Relaxed structures: Ba2GeO2Te2

One point defect at a time was put into Ba2GeO2Te2: Ge vacancy; Te vacancy (site 1 of 2); Ge interstitial. The perfect cell has 28 atoms. Its lattice was held, and the atoms relaxed.

Ba2GeO2Te2 (P21/m), relaxed in r2SCAN:
{"group": "P2_1/m", "cell": {"a": 7.175, "b": 6.491, "c": 8.331, "beta": 106.4}, "sites": [["Ba", "2e", 0.155, 0.75, 0.0576], ["Ba", "2e", 0.1741, 0.75, 0.5405], ["Ge", "2e", 0.2208, 0.25, 0.3085], ["O", "4f", 0.0597, 0.0335, 0.271], ["Te", "2e", 0.3804, 0.25, 0.0715], ["Te", "2e", 0.3862, 0.25, 0.6232]]}

Ba2GeO2Te2 (P21/m), relaxed in r2SCAN+rVV10:
{"group": "P2_1/m", "cell": {"a": 7.108, "b": 6.452, "c": 8.261, "beta": 106.39}, "sites": [["Ba", "2e", 0.1545, 0.75, 0.0546], ["Ba", "2e", 0.1741, 0.75, 0.5402], ["Ge", "2e", 0.2221, 0.25, 0.3083], ["O", "4f", 0.0582, 0.0331, 0.2701], ["Te", "2e", 0.3819, 0.25, 0.069], ["Te", "2e", 0.388, 0.25, 0.625]]}

A neutral Ge vacancy in Ba2GeO2Te2 (P21/m), 28-atom cell, relaxed in r2SCAN:
27
Lattice="4.8357 0 7.9839 -7.175 6.4911 0.0119 -7.175 -6.4911 0.0119" pbc="T T T"
Ba -6.433 -1.579 0.064
Te -10.045 -1.284 0.127
Te -4.634 1.574 0.616
Ba -6.375 4.765 0.574
Te -11.269 2.137 1.043
O -0.058 0.33 1.832
O -7.326 -3.413 2.029
O -7.427 0.204 2.227
O -7.38 3.03 2.339
Ge -6.285 -4.795 2.434
Te -3.809 -1.962 2.463
Ge -6.349 1.586 2.506
Te -3.747 4.829 2.809
Ba -2.332 1.48 3.742
Ba -9.374 1.626 4.005
Ba -7.171 -1.676 4.136
Ba -0.519 -1.74 4.644
Te -5.911 -4.918 4.939
Te -5.722 1.427 4.995
Ge -3.112 4.876 5.486
O -2.101 3.433 5.624
O -2.049 0.019 5.759
O -9.2 -0.275 5.862
O -1.948 -3.315 6.088
Te 2.232 -1.6 7.274
Ba -3.145 1.544 7.352
Ba -3.381 -4.718 7.541

A neutral Ge vacancy in Ba2GeO2Te2 (P21/m), 28-atom cell, relaxed in PBEsol:
27
Lattice="4.8 0 7.8603 -7.0824 6.3752 -0.0124 -7.0824 -6.3752 -0.0124" pbc="T T T"
Ba -6.368 -1.546 0.016
Te -4.488 1.614 0.518
Ba -6.374 4.676 0.569
Te -11.059 1.863 0.876
O -7.183 -3.421 1.931
O -7.282 0.166 2.084
O -0.114 0.201 2.064
Te -3.753 -1.897 2.343
O -7.249 2.976 2.344
Ge -6.135 -4.788 2.431
Ge -6.188 1.53 2.447
Te -10.696 -1.607 2.66
Ba -2.298 1.408 3.595
Ba -9.229 1.643 3.876
Ba -7.19 -1.668 4.02
Ba -0.325 -1.647 4.556
Te -5.728 -4.698 4.945
Te -5.641 1.324 4.977
Ge -3.207 4.805 5.369
O -2.105 3.389 5.508
O -1.911 0.037 5.628
O -9.186 -0.231 5.816
O -1.873 -3.241 5.963
Ba -2.979 1.555 7.179
Ba -3.198 -4.712 7.395
Te 2.086 -1.591 7.385
Te -5.41 -0.958 7.686

A neutral Ge vacancy in Ba2GeO2Te2 (P21/m), 28-atom cell, relaxed in r2SCAN+rVV10:
27
Lattice="4.7906 0 7.9171 -7.1083 6.4522 0.0119 -7.1083 -6.4522 0.0119" pbc="T T T"
Ba -6.303 4.746 0.537
Te -4.533 1.568 0.616
Te -11.175 2.012 1.004
O -7.271 -3.451 2.013
O -0.099 0.242 1.969
O -7.35 0.204 2.161
O -7.308 3.014 2.294
Te -3.787 -1.961 2.352
Ge -6.228 -4.818 2.462
Ge -6.27 1.576 2.479
Te -3.653 4.817 2.76
Ba -2.317 1.477 3.707
Ba -9.283 1.636 3.972
Ba -7.154 -1.666 4.083
Ba -0.424 -1.683 4.541
Te -5.818 -4.818 4.959
Te -5.686 1.409 4.976
Ge -3.141 4.868 5.459
O -2.09 3.446 5.62
O -1.993 0.027 5.716
O -9.166 -0.246 5.886
O -1.916 -3.283 5.998
Te 2.142 -1.601 7.307
Ba -3.102 1.562 7.321
Ba -3.305 -4.708 7.49
Ba -1.601 -1.557 7.91
Te -5.206 -1.237 7.928

A neutral Te vacancy (site 1 of 2) in Ba2GeO2Te2 (P21/m), 28-atom cell, relaxed in r2SCAN:
27
Lattice="4.8357 0 7.9839 -7.175 6.4911 0.0119 -7.175 -6.4911 0.0119" pbc="T T T"
Ba -6.395 -1.623 0.348
Ba -6.114 4.868 0.525
Te -4.587 1.451 0.667
Te -11.762 1.795 0.679
O -7.421 -3.481 2.209
O -7.421 0.235 2.209
O -0.198 0.183 2.211
O -7.373 3.062 2.223
Ge -6.34 -4.875 2.498
Ge -6.34 1.629 2.498
Te -3.615 4.868 3.061
Ba -9.496 1.644 3.698
Ba -2.321 1.602 3.686
Ba -7.171 -1.623 4.409
Ba 0.044 -1.623 4.446
Te -5.816 -4.825 4.991
Te -5.816 1.579 4.991
Ge -3.295 -1.623 5.202
Ge -3.169 4.868 5.579
O -2.157 -3.012 5.705
O -2.157 -0.234 5.705
O -9.267 -0.215 5.867
O -2.092 3.46 5.855
Te -4.931 -1.623 7.428
Ba -3.301 -4.822 7.486
Te 2.304 -1.623 7.475
Ba -3.301 1.577 7.486

A neutral Te vacancy (site 1 of 2) in Ba2GeO2Te2 (P21/m), 28-atom cell, relaxed in PBEsol:
27
Lattice="4.8 0 7.8603 -7.0824 6.3752 -0.0124 -7.0824 -6.3752 -0.0124" pbc="T T T"
Ba -6.31 -1.594 0.321
Ba -6.08 4.781 0.478
Te -4.505 1.437 0.567
Te -11.587 1.75 0.555
O -7.303 -3.393 2.162
O -7.303 0.206 2.162
O -0.199 0.156 2.196
O -7.281 3.032 2.184
Ge -6.208 -4.796 2.452
Ge -6.208 1.608 2.452
Te -3.555 4.781 2.895
Ba -9.36 1.609 3.581
Ba -2.277 1.579 3.594
Ba -7.074 -1.594 4.316
Ba 0.058 -1.594 4.385
Te -5.705 -4.735 4.951
Te -5.705 1.547 4.951
Ge -3.286 -1.594 5.11
Ge -3.159 4.781 5.428
O -2.113 -2.98 5.595
O -2.113 -0.208 5.595
O -9.133 -0.189 5.698
O -2.051 3.376 5.711
Ba -3.204 -4.737 7.355
Te -4.871 -1.594 7.351
Te 2.265 -1.594 7.394
Ba -3.204 1.55 7.355

A neutral Te vacancy (site 1 of 2) in Ba2GeO2Te2 (P21/m), 28-atom cell, relaxed in r2SCAN+rVV10:
27
Lattice="4.7906 0 7.9171 -7.1083 6.4522 0.0119 -7.1083 -6.4522 0.0119" pbc="T T T"
Ba -6.303 -1.613 0.315
Ba -6.056 4.839 0.483
Te -4.522 1.452 0.651
Te -11.63 1.774 0.663
O -7.35 -3.455 2.178
O -7.35 0.229 2.178
O -0.208 0.181 2.181
O -7.316 3.046 2.193
Ge -6.27 -4.849 2.481
Ge -6.27 1.623 2.481
Te -3.58 4.839 3.012
Ba -9.417 1.639 3.675
Ba -2.309 1.587 3.663
Ba -7.102 -1.613 4.349
Ba 0.043 -1.613 4.387
Te -5.77 -4.8 4.974
Te -5.77 1.574 4.974
Ge -3.277 -1.613 5.159
Ge -3.153 4.839 5.53
O -2.133 -2.995 5.667
O -2.133 -0.231 5.667
O -9.178 -0.21 5.826
O -2.07 3.436 5.814
Te -4.896 -1.613 7.376
Te 2.261 -1.613 7.431
Ba -3.273 -4.795 7.459
Ba -3.273 1.569 7.459

A neutral Ge interstitial in Ba2GeO2Te2 (P21/m), 28-atom cell, relaxed in r2SCAN:
29
Lattice="4.8357 0 7.9839 -7.175 6.4911 0.0119 -7.175 -6.4911 0.0119" pbc="T T T"
Te -4.576 1.517 0.258
Ba -6.053 4.764 0.436
Ba -6.624 -1.44 0.644
Te -11.512 1.368 0.799
O -0.182 0.228 2.043
O -7.409 -3.491 2.104
O -7.249 3.053 2.09
O -7.415 0.307 2.312
Ge -6.151 1.64 2.445
Ge -6.327 -4.862 2.532
Te -3.829 -1.662 2.921
Te -3.671 4.92 3.024
Ba -2.47 1.631 3.514
Ba -9.408 1.62 3.676
Ba -0.152 -1.563 4.12
Ba -7.179 -1.606 4.431
Te 1.148 1.577 5.078
Te -5.816 1.874 5.115
Ge -3.299 -1.656 5.427
Ge -3.173 4.846 5.542
O -2.294 -3.103 5.695
O -2.241 -0.242 5.665
O -2.077 3.445 5.729
O -9.274 -0.24 5.869
Ge 0.456 -3.123 7.128
Te -4.971 -1.594 7.365
Ba -3.198 1.662 7.436
Ba -3.315 -4.838 7.525
Te 2.567 -1.588 7.715

A neutral Ge interstitial in Ba2GeO2Te2 (P21/m), 28-atom cell, relaxed in PBEsol:
29
Lattice="4.8 0 7.8603 -7.0824 6.3752 -0.0124 -7.0824 -6.3752 -0.0124" pbc="T T T"
Te -4.508 1.53 0.277
Ba -6.012 4.725 0.294
Te -11.416 1.435 0.526
Ba -6.362 -1.47 0.576
O -0.198 0.298 1.994
O -7.23 3.015 2.06
O -7.275 -3.321 2.207
O -7.279 0.252 2.259
Ge -6.094 1.641 2.372
Ge -6.161 -4.725 2.5
Te -10.701 -1.554 2.735
Te -3.694 -1.597 2.813
Ba -2.335 1.67 3.499
Ba -9.365 1.569 3.568
Ba -0.241 -1.476 3.936
Ba -7.116 -1.632 4.341
Te -5.587 1.512 4.997
Te 1.209 1.5 5.118
Ge -3.298 -1.629 5.398
Ge -3.268 4.801 5.394
O -2.227 -3.084 5.624
O -2.162 -0.231 5.626
O -2.098 3.396 5.627
O -9.168 -0.203 5.691
Ge 0.532 -3.011 6.636
Ba -3.129 1.608 7.35
Ba -3.213 -4.787 7.403
Te -4.847 -1.624 7.513
Te 2.484 -1.6 7.796

A neutral Ge interstitial in Ba2GeO2Te2 (P21/m), 28-atom cell, relaxed in r2SCAN+rVV10:
29
Lattice="4.7906 0 7.9171 -7.1083 6.4522 0.0119 -7.1083 -6.4522 0.0119" pbc="T T T"
Te -4.522 1.517 0.262
Ba -6.005 4.745 0.402
Ba -6.555 -1.422 0.605
Te -11.394 1.351 0.772
O -0.188 0.235 2.033
O -7.334 -3.454 2.102
O -7.201 3.04 2.068
O -7.361 0.307 2.277
Ge -6.098 1.633 2.416
Ge -6.249 -4.826 2.521
Te -3.788 -1.658 2.874
Te -3.631 4.877 2.962
Ba -2.427 1.614 3.499
Ba -9.34 1.606 3.657
Ba -0.139 -1.561 4.087
Ba -7.115 -1.602 4.378
Te 1.163 1.562 5.061
Te -5.749 1.824 5.061
Ge -3.279 -1.642 5.383
Ge -3.164 4.817 5.489
O -2.213 -0.235 5.636
O -2.262 -3.08 5.658
O -2.056 3.424 5.692
O -9.189 -0.234 5.821
Ge 0.443 -3.108 7.047
Te -4.941 -1.596 7.325
Ba -3.187 1.657 7.406
Ba -3.267 -4.805 7.485
Te 2.52 -1.566 7.671
